Relaxed structures: AuBi2As

The amount of Sn in AuBi2As was varied, by putting it in place of one Bi atom (site 1 of 2) in cells of 28, 16 and 8 atoms. In each cell the atoms and the lattice relaxed.

AuBi2As (R3m), relaxed in PBEsol:
{"group": "R3m", "cell": {"a": 3.992, "c": 22.244}, "sites": [["As", "3a", 0, 0, 0.8318], ["Au", "3a", 0, 0, 0], ["Bi", "3a", 0, 0, 0.2491], ["Bi", "3a", 0, 0, 0.4156]]}

AuBi2As (R3m), relaxed in HSE03:
{"group": "R3m", "cell": {"a": 4.025, "c": 22.403}, "sites": [["As", "3a", 0, 0, 0.1681], ["Au", "3a", 0, 0, 0.9998], ["Bi", "3a", 0, 0, 0.5837], ["Bi", "3a", 0, 0, 0.752]]}

AuBi2As (R3m), relaxed in HSE06:
{"group": "R3m", "cell": {"a": 4.016, "c": 22.409}, "sites": [["As", "3a", 0, 0, 0.1681], ["Au", "3a", 0, 0, 0.9998], ["Bi", "3a", 0, 0, 0.5836], ["Bi", "3a", 0, 0, 0.7521]]}

Sn substituting for Bi (site 1 of 2) in AuBi2As (R3m), 7.14% Sn, relaxed in r2SCAN:
{"group": "R3", "cell": {"a": 10.687, "c": 22.227}, "sites": [["As", "3a", 0, 0, 0.1717], ["As", "9b", 0.0479, 0.812, 0.8339], ["As", "9b", 0.1423, 0.4281, 0.167], ["Au", "3a", 0, 0, 0.9991], ["Au", "9b", 0.0487, 0.8206, 0.6686], ["Au", "9b", 0.1431, 0.4286, 0.9991], ["Bi", "3a", 0, 0, 0.5829], ["Bi", "9b", 0.0464, 0.8058, 0.251], ["Bi", "9b", 0.0487, 0.8093, 0.4171], ["Bi", "9b", 0.1417, 0.427, 0.5844], ["Bi", "9b", 0.1446, 0.4297, 0.7513], ["Sn", "3a", 0, 0, 0.7542]]}

Sn substituting for Bi (site 1 of 2) in AuBi2As (R3m), 7.14% Sn, relaxed in PBEsol:
{"group": "R3", "cell": {"a": 10.569, "c": 22.097}, "sites": [["As", "3a", 0, 0, 0.1716], ["As", "9b", 0.0479, 0.8122, 0.834], ["As", "9b", 0.142, 0.4274, 0.1666], ["Au", "3a", 0, 0, 0.9989], ["Au", "9b", 0.0482, 0.8219, 0.669], ["Au", "9b", 0.143, 0.4284, 0.9997], ["Bi", "3a", 0, 0, 0.582], ["Bi", "9b", 0.0471, 0.8055, 0.2516], ["Bi", "9b", 0.0487, 0.8083, 0.4166], ["Bi", "9b", 0.1419, 0.426, 0.5848], ["Bi", "9b", 0.1458, 0.4307, 0.7508], ["Sn", "3a", 0, 0, 0.754]]}

Sn substituting for Bi (site 1 of 2) in AuBi2As (R3m), 7.14% Sn, relaxed in HSE03:
{"group": "R3", "cell": {"a": 10.653, "c": 22.272}, "sites": [["As", "3a", 0, 0, 0.1721], ["As", "9b", 0.048, 0.8112, 0.8342], ["As", "9b", 0.142, 0.4274, 0.1659], ["Au", "3a", 0, 0, 0.9985], ["Au", "9b", 0.0489, 0.8233, 0.6687], ["Au", "9b", 0.1435, 0.4278, 0.9995], ["Bi", "3a", 0, 0, 0.581], ["Bi", "9b", 0.0476, 0.8062, 0.2509], ["Bi", "9b", 0.0494, 0.8085, 0.4175], ["Bi", "9b", 0.1412, 0.4255, 0.584], ["Bi", "9b", 0.1465, 0.4306, 0.7517], ["Sn", "3a", 0, 0, 0.7563]]}

Sn substituting for Bi (site 1 of 2) in AuBi2As (R3m), 7.14% Sn, relaxed in HSE06:
{"group": "R3", "cell": {"a": 10.618, "c": 22.313}, "sites": [["As", "3a", 0, 0, 0.8274], ["As", "9b", 0.0482, 0.24, 0.5017], ["As", "9b", 0.1441, 0.7147, 0.8318], ["Au", "3a", 0, 0, 0.0019], ["Au", "9b", 0.0503, 0.2394, 0.6669], ["Au", "9b", 0.1603, 0.7156, 0.9979], ["Bi", "3a", 0, 0, 0.4204], ["Bi", "9b", 0.0498, 0.2425, 0.0826], ["Bi", "9b", 0.0505, 0.236, 0.9152], ["Bi", "9b", 0.1407, 0.7167, 0.2494], ["Bi", "9b", 0.1409, 0.7158, 0.4156], ["Sn", "3a", 0, 0, 0.2418]]}

Sn substituting for Bi (site 1 of 2) in AuBi2As (R3m), 12.5% Sn, relaxed in r2SCAN:
{"group": "R3m", "cell": {"a": 8.0, "c": 22.482}, "sites": [["As", "3a", 0, 0, 0.1672], ["As", "9b", 0.1702, 0.3404, 0.5007], ["Au", "3a", 0, 0, 0.9997], ["Au", "9b", 0.1746, 0.3492, 0.3344], ["Bi", "3a", 0, 0, 0.5796], ["Bi", "9b", 0.1671, 0.3342, 0.0849], ["Bi", "9b", 0.1671, 0.3343, 0.9185], ["Sn", "3a", 0, 0, 0.7525]]}

Sn substituting for Bi (site 1 of 2) in AuBi2As (R3m), 12.5% Sn, relaxed in PBEsol:
{"group": "R3m", "cell": {"a": 7.89, "c": 22.434}, "sites": [["As", "3a", 0, 0, 0.8333], ["As", "9b", 0.009, 0.5045, 0.8327], ["Au", "3a", 0, 0, 0.9996], ["Au", "9b", 0.0196, 0.5098, 0.9986], ["Bi", "3a", 0, 0, 0.4211], ["Bi", "9b", 0.0029, 0.5014, 0.249], ["Bi", "9b", 0.0029, 0.5015, 0.4143], ["Sn", "3a", 0, 0, 0.2476]]}

Sn substituting for Bi (site 1 of 2) in AuBi2As (R3m), 12.5% Sn, relaxed in HSE03:
{"group": "R3m", "cell": {"a": 7.957, "c": 22.614}, "sites": [["As", "3a", 0, 0, 0.8335], ["As", "9b", 0.0072, 0.5036, 0.8328], ["Au", "3a", 0, 0, 0.0002], ["Au", "9b", 0.0188, 0.5094, 0.9988], ["Bi", "3a", 0, 0, 0.4216], ["Bi", "9b", 0.0019, 0.501, 0.2479], ["Bi", "9b", 0.002, 0.501, 0.4152], ["Sn", "3a", 0, 0, 0.2461]]}

Sn substituting for Bi (site 1 of 2) in AuBi2As (R3m), 12.5% Sn, relaxed in HSE06:
{"group": "R3m", "cell": {"a": 7.937, "c": 22.626}, "sites": [["As", "3a", 0, 0, 0.8337], ["As", "9b", 0.0073, 0.5036, 0.8328], ["Au", "3a", 0, 0, 0.0002], ["Au", "9b", 0.0198, 0.5099, 0.9988], ["Bi", "3a", 0, 0, 0.4219], ["Bi", "9b", 0.0021, 0.5011, 0.2479], ["Bi", "9b", 0.0022, 0.5011, 0.4152], ["Sn", "3a", 0, 0, 0.2457]]}

Sn substituting for Bi (site 1 of 2) in AuBi2As (R3m), 25% Sn, relaxed in r2SCAN:
8
Lattice="3.9941 0 0 -1.997 -3.459 0 0 -2.306 -14.9612" pbc="T T T"
Bi 0 -4.612 -13.184
As 0 -2.306 -11.032
Bi 1.997 -3.459 -9.325
Au 1.997 -1.153 -7.297
Sn 1.997 -3.459 -5.514
As 1.997 -1.153 -3.945
Bi 0 -2.306 -1.85
Au 1.997 -3.459 -0.055

Sn substituting for Bi (site 1 of 2) in AuBi2As (R3m), 25% Sn, relaxed in PBEsol:
8
Lattice="3.9584 0 0 -1.9792 -3.4281 0 0 -2.2854 -14.7472" pbc="T T T"
Bi 0 -4.571 -12.931
As 0 -2.285 -10.936
Bi 1.979 -3.428 -9.152
Au 1.979 -1.143 -7.214
Sn 1.979 -3.428 -5.477
As 1.979 -1.143 -3.847
Bi 0 -2.285 -1.855
Au 1.979 -3.428 -0.043

Sn substituting for Bi (site 1 of 2) in AuBi2As (R3m), 25% Sn, relaxed in HSE03:
8
Lattice="3.9665 0 0 -1.9832 -3.4351 0 0 -2.2901 -15.0571" pbc="T T T"
Bi 0 -4.58 -13.234
As 0 -2.29 -11.126
Bi 1.983 -3.435 -9.395
Au 1.983 -1.145 -7.354
Sn 1.983 -3.435 -5.545
As 1.983 -1.145 -3.959
Bi 0 -2.29 -1.878
Au 1.983 -3.435 -0.047

Sn substituting for Bi (site 1 of 2) in AuBi2As (R3m), 25% Sn, relaxed in HSE06:
8
Lattice="3.9553 0 0 -1.9776 -3.4254 0 0 -2.2836 -15.0952" pbc="T T T"
Bi 0 -4.567 -13.281
As 0 -2.284 -11.139
Bi 1.978 -3.425 -9.426
Au 1.978 -1.142 -7.365
Sn 1.978 -3.425 -5.552
As 1.978 -1.142 -3.982
Bi 0 -2.284 -1.877
Au 1.978 -3.425 -0.049
